Relaxed structures: BSF

In BSF, every F atom was replaced by H or Cl. Each began in the structure of BSF, and the atoms and the lattice relaxed within its symmetry.

BSF (P21/m), relaxed in HSE06+D3 (VASP):
{"group": "P2_1/m", "cell": {"a": 5.154, "b": 3.055, "c": 6.06, "beta": 97.63}, "sites": [["B", "2e", 0.0326, 0.75, 0.3368], ["F", "2e", 0.1908, 0.75, 0.178], ["S", "2e", 0.1993, 0.75, 0.6522]]}

BSF (P21/m), relaxed in LDA (our DFT code):
{"group": "P2_1/m", "cell": {"a": 4.751, "b": 3.036, "c": 5.844, "beta": 92.54}, "sites": [["B", "2e", 0.0327, 0.75, 0.3276], ["F", "2e", 0.1981, 0.75, 0.1493], ["S", "2e", 0.2173, 0.75, 0.6396]]}

BSF (P21/m), relaxed in vdW-DF3-opt1 (Quantum ESPRESSO):
{"group": "P2_1/m", "cell": {"a": 4.822, "b": 3.071, "c": 5.954, "beta": 91.77}, "sites": [["B", "2e", 0.0361, 0.75, 0.3288], ["F", "2e", 0.2042, 0.75, 0.1532], ["S", "2e", 0.2133, 0.75, 0.6391]]}

BSF (P21/m), relaxed in rev-vdW-DF2 (CP2K):
{"group": "P2_1/m", "cell": {"a": 4.842, "b": 3.077, "c": 5.957, "beta": 90.8}, "sites": [["B", "2e", 0.0393, 0.75, 0.3295], ["F", "2e", 0.2121, 0.75, 0.1514], ["S", "2e", 0.2096, 0.75, 0.6386]]}

BSH (P21/m), relaxed in HSE06+D3 (VASP):
{"group": "P2_1/m", "cell": {"a": 4.977, "b": 3.041, "c": 5.856, "beta": 110.53}, "sites": [["B", "2e", 0.0198, 0.75, 0.3302], ["H", "2e", 0.1544, 0.75, 0.1979], ["S", "2e", 0.2239, 0.75, 0.6868]]}

BSH (P21/m), relaxed in rVV10 (Quantum ESPRESSO):
{"group": "P2_1/m", "cell": {"a": 4.778, "b": 3.086, "c": 5.754, "beta": 111.94}, "sites": [["B", "2e", 0.0113, 0.75, 0.3213], ["H", "2e", 0.1458, 0.75, 0.1832], ["S", "2e", 0.2454, 0.75, 0.6932]]}

BSH (P21/m), relaxed in r2SCAN+D3(BJ) (our DFT code):
{"group": "P2_1/m", "cell": {"a": 4.804, "b": 3.055, "c": 5.742, "beta": 111.34}, "sites": [["B", "2e", 0.008, 0.75, 0.3218], ["H", "2e", 0.1375, 0.75, 0.181], ["S", "2e", 0.2434, 0.75, 0.6882]]}

BSH (P21/m), relaxed in LDA (our DFT code):
{"group": "P2_1/m", "cell": {"a": 4.704, "b": 3.022, "c": 5.535, "beta": 111.02}, "sites": [["B", "2e", 0.0213, 0.75, 0.3212], ["H", "2e", 0.1647, 0.75, 0.1799], ["S", "2e", 0.2375, 0.75, 0.6998]]}

BSH (P21/m), relaxed in vdW-DF3-opt1 (Quantum ESPRESSO):
{"group": "P2_1/m", "cell": {"a": 4.749, "b": 3.058, "c": 5.692, "beta": 111.55}, "sites": [["B", "2e", 0.014, 0.75, 0.3213], ["H", "2e", 0.1503, 0.75, 0.1811], ["S", "2e", 0.2443, 0.75, 0.6941]]}

BSCl (P21/m), relaxed in HSE06+D3 (VASP):
{"group": "P2_1/m", "cell": {"a": 5.549, "b": 3.14, "c": 6.88, "beta": 93.86}, "sites": [["B", "2e", 0.0484, 0.25, 0.6483], ["Cl", "2e", 0.2584, 0.25, 0.8513], ["S", "2e", 0.1651, 0.25, 0.3842]]}

BSCl (P21/m), relaxed in rVV10 (Quantum ESPRESSO):
{"group": "P2_1/m", "cell": {"a": 5.211, "b": 3.181, "c": 6.754, "beta": 92.89}, "sites": [["B", "2e", 0.0442, 0.25, 0.6537], ["Cl", "2e", 0.2621, 0.25, 0.8651], ["S", "2e", 0.1855, 0.25, 0.3838]]}

BSCl (P21/m), relaxed in r2SCAN+D3(BJ) (our DFT code):
{"group": "P2_1/m", "cell": {"a": 5.274, "b": 3.153, "c": 6.782, "beta": 93.51}, "sites": [["B", "2e", 0.0448, 0.25, 0.6518], ["Cl", "2e", 0.259, 0.25, 0.8616], ["S", "2e", 0.1806, 0.25, 0.3856]]}

BSCl (P21/m), relaxed in LDA (our DFT code):
{"group": "P2_1/m", "cell": {"a": 5.134, "b": 3.109, "c": 6.559, "beta": 92.87}, "sites": [["B", "2e", 0.0454, 0.25, 0.655], ["Cl", "2e", 0.2646, 0.25, 0.869], ["S", "2e", 0.1851, 0.25, 0.381]]}

BSCl (P21/m), relaxed in vdW-DF3-opt1 (Quantum ESPRESSO):
{"group": "P2_1/m", "cell": {"a": 5.183, "b": 3.15, "c": 6.702, "beta": 92.86}, "sites": [["B", "2e", 0.0437, 0.25, 0.6536], ["Cl", "2e", 0.2608, 0.25, 0.8662], ["S", "2e", 0.187, 0.25, 0.3837]]}

BSCl (P21/m), relaxed in rev-vdW-DF2 (CP2K):
{"group": "P2_1/m", "cell": {"a": 5.2, "b": 3.16, "c": 6.744, "beta": 92.86}, "sites": [["B", "2e", 0.0433, 0.25, 0.6524], ["Cl", "2e", 0.2596, 0.25, 0.8646], ["S", "2e", 0.1872, 0.25, 0.3849]]}

BSH (P21/m), held on the lattice of BSF, relaxed in HSE06+D3 (VASP):
{"group": "P2_1/m", "cell": {"a": 5.148, "b": 3.055, "c": 6.059, "beta": 97.27}, "sites": [["B", "2e", 0.0323, 0.75, 0.3348], ["H", "2e", 0.1686, 0.75, 0.19], ["S", "2e", 0.194, 0.75, 0.6488]]}

BSH (P21/m), held on the lattice of BSF, relaxed in rVV10 (Quantum ESPRESSO):
{"group": "P2_1/m", "cell": {"a": 4.856, "b": 3.099, "c": 5.963, "beta": 92.97}, "sites": [["B", "2e", 0.0395, 0.75, 0.3279], ["H", "2e", 0.1891, 0.75, 0.1742], ["S", "2e", 0.2032, 0.75, 0.6446]]}

BSH (P21/m), held on the lattice of BSF, relaxed in r2SCAN+D3(BJ) (our DFT code):
{"group": "P2_1/m", "cell": {"a": 4.938, "b": 3.068, "c": 5.998, "beta": 94.31}, "sites": [["B", "2e", 0.0332, 0.75, 0.3305], ["H", "2e", 0.1747, 0.75, 0.1784], ["S", "2e", 0.2028, 0.75, 0.6427]]}

BSH (P21/m), held on the lattice of BSF, relaxed in LDA (our DFT code):
{"group": "P2_1/m", "cell": {"a": 4.755, "b": 3.036, "c": 5.847, "beta": 92.85}, "sites": [["B", "2e", 0.031, 0.75, 0.3264], ["H", "2e", 0.1737, 0.75, 0.1619], ["S", "2e", 0.2112, 0.75, 0.6376]]}

BSH (P21/m), held on the lattice of BSF, relaxed in vdW-DF3-opt1 (Quantum ESPRESSO):
{"group": "P2_1/m", "cell": {"a": 4.825, "b": 3.071, "c": 5.957, "beta": 92.1}, "sites": [["B", "2e", 0.0407, 0.75, 0.3286], ["H", "2e", 0.1912, 0.75, 0.1721], ["S", "2e", 0.2034, 0.75, 0.6417]]}

BSH (P21/m), held on the lattice of BSF, relaxed in rev-vdW-DF2 (CP2K):
{"group": "P2_1/m", "cell": {"a": 4.869, "b": 3.076, "c": 5.984, "beta": 92.87}, "sites": [["B", "2e", 0.0427, 0.75, 0.3301], ["H", "2e", 0.1932, 0.75, 0.1778], ["S", "2e", 0.2006, 0.75, 0.645]]}
